Relaxed structures: Fe3Ge

In Fe3Ge, one Fe atom in 18 was replaced by Al, Cr or Ru. All runs used one cell of 24 atoms, in which the atoms and the lattice relaxed.

Al substituting for Fe in Fe3Ge (P63/mmc), 1 in 18, spin-polarized, relaxed in PBEsol:
24
Lattice="5.093 0 4.15 -2.5468 4.3604 4.1505 -2.5468 -4.3604 4.1505" pbc="T T T"
Fe 0.013 -1.405 3.106
Fe -1.227 0.701 3.132
Fe 1.265 0.742 3.12
Ge -0.006 -2.943 5.14
Fe -2.547 -2.942 5.188
Fe -1.252 -0.729 5.194
Fe 1.253 -0.732 5.171
Fe 3.856 -0.716 5.17
Ge -2.547 1.443 5.188
Fe 0.009 1.402 5.195
Ge 2.552 1.417 5.236
Fe -1.31 3.645 5.205
Fe -3.867 0.701 7.244
Fe 1.281 -3.618 7.256
Ge -2.616 -1.449 7.273
Ge 2.615 -1.449 7.253
Al 0 -1.331 7.263
Fe -1.303 0.735 7.253
Fe 1.302 0.735 7.273
Ge 0 2.897 7.263
Fe 2.533 2.956 7.27
Fe 1.252 -0.729 9.332
Fe -0.01 1.402 9.331
Fe -1.254 -0.732 9.355

Al substituting for Fe in Fe3Ge (P63/mmc), 1 in 18, spin-polarized, relaxed in HSE06 (doubtful):
24
Lattice="5.224 0 4.3163 -2.6193 4.6485 4.3252 -2.6193 -4.6485 4.3252" pbc="T T T"
Fe 1.258 0.64 3.248
Fe -0.005 -1.628 3.253
Fe -1.232 0.664 3.268
Fe -2.62 -3.054 5.406
Ge -0.013 -3.095 5.385
Fe -1.273 -0.669 5.421
Fe 1.254 -0.656 5.418
Fe 3.967 -0.674 5.404
Ge -2.62 1.579 5.406
Fe -0.003 1.628 5.403
Ge 2.615 1.554 5.418
Fe -1.364 3.975 5.399
Fe -4.009 0.664 7.544
Fe 1.345 -4.009 7.554
Ge -2.657 -1.568 7.558
Al -0.009 -1.575 7.564
Ge 2.64 -1.568 7.57
Fe -1.273 0.703 7.557
Fe 1.256 0.703 7.571
Fe 2.607 3.021 7.55
Ge -0.009 3.061 7.564
Fe -1.271 -0.656 9.71
Fe 1.256 -0.669 9.707
Fe -0.014 1.628 9.725

Cr substituting for Fe in Fe3Ge (P63/mmc), 1 in 18, spin-polarized, relaxed in PBEsol:
24
Lattice="5.053 0 4.1369 -2.5262 4.3892 4.1365 -2.5262 -4.3892 4.1365" pbc="T T T"
Fe -0.008 -1.42 3.102
Fe -1.235 0.711 3.103
Fe 1.232 0.702 3.1
Fe -2.526 -2.962 5.171
Ge 0.001 -2.93 5.167
Fe -1.229 -0.708 5.172
Fe 1.222 -0.711 5.167
Fe 3.824 -0.716 5.17
Fe 0.004 1.427 5.168
Ge -2.526 1.461 5.171
Ge 2.526 1.459 5.175
Fe -1.297 3.673 5.172
Fe 1.295 -3.687 7.242
Ge -2.525 -1.464 7.241
Ge 2.526 -1.464 7.238
Cr 0 -1.411 7.239
Fe -3.817 0.711 7.239
Fe -1.233 0.716 7.236
Fe 1.233 0.716 7.242
Ge 0 2.92 7.239
Fe 2.535 2.969 7.239
Fe -1.222 -0.711 9.311
Fe 1.23 -0.708 9.307
Fe -0.003 1.427 9.311

Ru substituting for Fe in Fe3Ge (P63/mmc), 1 in 18, spin-polarized, relaxed in PBEsol:
24
Lattice="5.054 0 4.1569 -2.5286 4.4266 4.1589 -2.5286 -4.4266 4.1589" pbc="T T T"
Fe 0.002 -1.455 3.114
Fe -1.234 0.721 3.124
Fe 1.189 0.659 3.112
Fe -2.529 -2.975 5.198
Ge -0.005 -2.958 5.169
Fe -1.238 -0.689 5.169
Fe 1.24 -0.694 5.179
Fe 3.821 -0.715 5.21
Ge -2.529 1.491 5.198
Fe 0.004 1.454 5.193
Ge 2.53 1.469 5.226
Fe -1.296 3.712 5.185
Fe 1.336 -3.767 7.283
Ge -2.536 -1.474 7.277
Ru -0.002 -1.522 7.277
Ge 2.532 -1.474 7.277
Fe -3.824 0.721 7.273
Fe -1.242 0.755 7.268
Fe 1.238 0.755 7.286
Ge -0.002 2.941 7.277
Fe 2.523 2.972 7.281
Fe -1.244 -0.694 9.375
Fe 1.234 -0.689 9.385
Fe -0.008 1.454 9.361

Ru substituting for Fe in Fe3Ge (P63/mmc), 1 in 18, spin-polarized, relaxed in HSE06 (doubtful):
24
Lattice="5.1858 0 4.3169 -2.6044 4.6532 4.3309 -2.6044 -4.6532 4.3309" pbc="T T T"
Fe -0.034 -1.624 3.246
Fe 1.136 0.602 3.216
Fe -1.343 0.718 3.227
Fe -1.369 3.983 5.344
Ge 0.003 -3.081 5.436
Fe -2.606 -3.03 5.412
Fe -1.192 -0.661 5.385
Fe 1.274 -0.669 5.427
Ge -2.606 1.578 5.412
Fe -0.035 1.629 5.38
Ge 2.574 1.572 5.375
Fe 3.946 -0.671 5.467
Ge -2.555 -1.568 7.544
Fe 1.442 -4.051 7.595
Ru -0.013 -1.74 7.571
Ge 2.528 -1.568 7.598
Fe -3.869 0.718 7.598
Fe -1.229 0.718 7.584
Fe 1.202 0.718 7.558
Fe 2.611 3.029 7.565
Ge -0.013 3.095 7.571
Fe -1.3 -0.669 9.714
Fe 1.166 -0.661 9.757
Fe 0.008 1.629 9.762
